Relaxed structures: Cs3As2Cl9

In Cs3As2Cl9, one Cs atom in 6 (site 2 of 2) was replaced by Rb or Ba. All runs used one cell of 28 atoms, in which the atoms and the lattice relaxed.

Cs3As2Cl9 (P-3m1), relaxed in r2SCAN+D3(BJ)-ATM:
{"group": "P-3m1", "cell": {"a": 7.371, "c": 8.968}, "sites": [["As", "2d", "1/3", "2/3", 0.8134], ["Cl", "3e", 0, 0.5, 0], ["Cl", "6i", 0.1797, 0.3595, 0.6713], ["Cs", "1a", 0, 0, 0], ["Cs", "2d", "1/3", "2/3", 0.3229]]}

Rb substituting for Cs (site 2 of 2) in Cs3As2Cl9 (P-3m1), 1 in 6, relaxed in HSE06:
28
Lattice="7.5674 0 0 -3.7837 6.5536 0 0 0 18.1175" pbc="T T T"
Cs 0 0 0.037
Cl -1.874 3.287 0.056
Cl 1.874 3.287 0.056
Cl 0 6.533 0.056
As 3.784 2.185 1.705
Rb 0 4.369 2.774
Cl 2.108 1.217 2.971
Cl 5.46 1.217 2.971
Cl 3.784 4.12 2.971
Cl 0 2.442 6.068
Cl -1.669 5.333 6.068
Cl 1.669 5.333 6.068
Cs 3.784 2.185 6.19
As 0 4.369 7.344
Cs 0 0 9.037
Cl 3.784 0.002 9.034
Cl 1.893 3.276 9.034
Cl 5.674 3.276 9.034
As 3.784 2.185 10.699
Cs 0 4.369 11.903
Cl 2.108 1.217 11.98
Cl 5.46 1.217 11.98
Cl 3.784 4.12 11.98
Cl 0 2.432 15.212
Cl -1.677 5.338 15.212
Cl 1.677 5.338 15.212
Cs 3.784 2.185 15.274
As 0 4.369 16.486

Rb substituting for Cs (site 2 of 2) in Cs3As2Cl9 (P-3m1), 1 in 6, relaxed in PBEsol:
28
Lattice="7.3193 0 0 -3.6597 6.3387 0 0 0 17.7505" pbc="T T T"
Cs 0 0 0.029
Cl -1.815 3.178 0.046
Cl 1.815 3.178 0.046
Cl 0 6.322 0.046
As 3.66 2.113 1.65
Cl 1.964 1.134 2.93
Cl 5.355 1.134 2.93
Cl 3.66 4.071 2.93
Rb 0 4.226 2.86
Cl 0 2.278 5.922
Cl -1.687 5.2 5.922
Cl 1.687 5.2 5.922
Cs 3.66 2.113 5.978
As 0 4.226 7.214
Cs 0 0 8.849
Cl -1.829 3.17 8.853
Cl 1.829 3.17 8.853
Cl 0 6.337 8.853
As 3.66 2.113 10.477
Cl 1.965 1.135 11.766
Cl 5.354 1.135 11.766
Cl 3.66 4.07 11.766
Cs 0 4.226 11.761
Cs 3.66 2.113 14.874
Cl 0 2.267 14.87
Cl -1.696 5.205 14.87
Cl 1.696 5.205 14.87
As 0 4.226 16.156

Rb substituting for Cs (site 2 of 2) in Cs3As2Cl9 (P-3m1), 1 in 6, relaxed in r2SCAN:
28
Lattice="7.431 0 0 -3.7155 6.4355 0 0 0 17.956" pbc="T T T"
Cs 0 0 0.033
Cl -1.84 3.228 0.053
Cl 1.84 3.228 0.053
Cl 0 6.415 0.053
As 3.716 2.145 1.704
Rb 0 4.29 2.838
Cl 2.019 1.165 2.971
Cl 5.412 1.165 2.971
Cl 3.716 4.105 2.971
Cl 0 2.342 5.977
Cl -1.687 5.264 5.977
Cl 1.687 5.264 5.977
Cs 3.716 2.145 6.086
As 0 4.29 7.258
Cs 0 0 8.952
Cl -1.857 3.218 8.954
Cl 1.857 3.218 8.954
Cl 0 6.435 8.954
As 3.716 2.145 10.629
Cl 2.02 1.166 11.908
Cl 5.411 1.166 11.908
Cl 3.716 4.103 11.908
Cs 0 4.29 11.857
Cl 0 2.33 15.039
Cl -1.697 5.27 15.039
Cl 1.697 5.27 15.039
Cs 3.716 2.145 15.089
As 0 4.29 16.315

Rb substituting for Cs (site 2 of 2) in Cs3As2Cl9 (P-3m1), 1 in 6, relaxed in r2SCAN+D3(BJ)-ATM:
28
Lattice="7.3528 0 0 -3.6764 6.3677 0 0 0 17.8262" pbc="T T T"
Cs 0 0 0.034
Cl -1.821 3.194 0.052
Cl 1.821 3.194 0.052
Cl 0 6.348 0.052
As 3.676 2.123 1.698
Rb 0 4.245 2.843
Cl 1.976 1.141 2.963
Cl 5.377 1.141 2.963
Cl 3.676 4.086 2.963
Cl 0 2.294 5.917
Cl -1.689 5.221 5.917
Cl 1.689 5.221 5.917
Cs 3.676 2.123 6.028
As 0 4.245 7.197
Cs 0 0 8.886
Cl -1.837 3.184 8.891
Cl 1.837 3.184 8.891
Cl 0 6.367 8.891
As 3.676 2.123 10.564
Cl 1.978 1.142 11.841
Cl 5.375 1.142 11.841
Cl 3.676 4.084 11.841
Cs 0 4.245 11.787
Cl 0 2.282 14.912
Cl -1.7 5.227 14.912
Cl 1.7 5.227 14.912
Cs 3.676 2.123 14.967
As 0 4.245 16.184

Ba substituting for Cs (site 2 of 2) in Cs3As2Cl9 (P-3m1), 1 in 6, spin-polarized, relaxed in HSE06 (doubtful: the result may have an error that comes from the set-up or the analysis):
28
Lattice="7.7301 -0.1903 0.1842 -4.0297 6.7929 -0.1705 0.4396 -0.2153 18.113" pbc="T T T"
Cs -0.075 0.265 0.067
Cl -2.17 4.044 0.463
As 3.649 2.259 1.87
Ba 0.066 5.047 2.431
Cl 2.166 0.812 2.93
Cl 3.099 3.984 3.223
Cl 5.911 0.507 3.262
Cl -1.03 4.972 5.427
Cs 4.388 1.775 6.107
Cl 0.612 2.155 6.253
Cl 2.227 5.106 6.378
As 0.447 4.12 7.321
Cs -3.637 6.532 9.048
Cl 5.856 3.012 9.124
Cl 1.865 3.264 9.135
Cl 4.02 -0.184 9.161
As 4.064 1.933 10.735
Cs -0.052 4.393 11.902
Cl 5.702 0.999 11.983
Cl 2.363 0.987 12.079
Cl 4.055 3.91 12.052
Cl 1.728 5.214 15.011
Cl -1.651 5.498 15.131
Cs 3.913 2.14 15.288
Cl -0.139 2.443 15.274
As 0.088 4.473 16.405
Cl 1.87 3.408 18.021
Cl 4.487 -0.085 18.081

Ba substituting for Cs (site 2 of 2) in Cs3As2Cl9 (P-3m1), 1 in 6, spin-polarized, relaxed in PBEsol (doubtful: the result may have an error that comes from the set-up or the analysis):
28
Lattice="7.4291 -0.1336 0.0966 -3.8301 6.4833 -0.1019 0.231 -0.1485 17.4674" pbc="T T T"
Cl 1.593 3.381 0.02
Cl 3.926 0.045 0.08
Cs 0.048 0.112 0.073
Cl -1.834 3.617 0.483
As 3.666 2.126 1.75
Ba 0.205 4.706 2.694
Cl 2.101 0.771 2.914
Cl 5.742 0.628 3.137
Cl 3.259 3.984 3.087
Cl -1.522 5.05 5.513
Cl 0.2 2.218 5.706
Cl 1.792 5.163 5.847
Cs 3.866 1.892 5.851
As 0.094 4.112 7.027
Cl -0.116 6.29 8.637
Cl 5.592 2.947 8.682
Cl 1.845 3.091 8.665
Cs 3.696 6.238 8.694
As 3.719 1.961 10.306
Cl 2.009 1.033 11.603
Cl 5.388 0.991 11.605
Cl 3.739 3.94 11.561
Cs -0.059 4.189 11.558
Cl 1.742 5.084 14.535
Cl -1.727 5.247 14.585
Cs 3.736 2.019 14.677
Cl -0.058 2.207 14.729
As 0.091 4.229 15.908

Ba substituting for Cs (site 2 of 2) in Cs3As2Cl9 (P-3m1), 1 in 6, spin-polarized, relaxed in r2SCAN (doubtful: the result may have an error that comes from the set-up or the analysis):
28
Lattice="7.5291 -0.1643 0.1268 -3.9059 6.623 -0.1354 0.3 -0.1981 17.8422" pbc="T T T"
Cs -0.004 0.202 0.051
Cl -1.981 3.754 0.428
As 3.632 2.187 1.836
Ba 0.111 4.836 2.595
Cl 2.081 0.806 2.971
Cl 5.809 0.567 3.24
Cl 3.226 4.001 3.168
Cl -1.392 5.038 5.532
Cl 0.311 2.176 5.939
Cs 4.014 1.834 6.021
Cl 1.933 5.131 6.075
As 0.218 4.094 7.164
Cl 5.686 2.935 8.942
Cl 1.861 3.115 8.85
Cs 3.823 6.264 8.941
Cl -0.061 6.394 8.862
As 3.843 1.916 10.586
Cs -0.015 4.23 11.748
Cl 3.831 3.92 11.845
Cl 2.112 0.989 11.887
Cl 5.491 0.972 11.874
Cl 1.747 5.191 14.823
Cl -1.698 5.339 14.853
Cs 3.81 2.062 15.029
Cl -0.028 2.296 14.985
As 0.093 4.335 16.163
Cl 1.838 3.341 17.795
Cl 4.203 -0.122 17.867

Ba substituting for Cs (site 2 of 2) in Cs3As2Cl9 (P-3m1), 1 in 6, spin-polarized, relaxed in r2SCAN+D3(BJ)-ATM (doubtful: the result may have an error that comes from the set-up or the analysis):
28
Lattice="7.4347 -0.1567 0.1117 -3.8521 6.5338 -0.1246 0.2627 -0.1889 17.6891" pbc="T T T"
Cs 0.006 0.167 0.041
Cl -1.927 3.637 0.413
As 3.592 2.138 1.81
Ba 0.115 4.716 2.653
Cl 2.027 0.785 2.968
Cl 3.246 3.977 3.143
Cl 5.745 0.582 3.197
Cl -1.482 5.04 5.552
Cl 0.245 2.184 5.815
Cs 3.913 1.843 5.959
Cl 1.859 5.127 5.968
As 0.16 4.081 7.1
Cl 5.618 2.91 8.849
Cl 1.852 3.074 8.754
Cs 3.747 6.207 8.821
Cl -0.066 6.304 8.781
As 3.769 1.914 10.506
Cl 3.761 3.915 11.746
Cs -0.01 4.178 11.665
Cl 2.042 0.987 11.791
Cl 5.425 0.965 11.792
Cl 1.741 5.143 14.7
Cl -1.718 5.268 14.702
Cl -0.013 2.226 14.832
Cs 3.763 2.025 14.903
As 0.084 4.258 16.023
Cl 1.811 3.278 17.648
Cl 4.103 -0.138 17.731
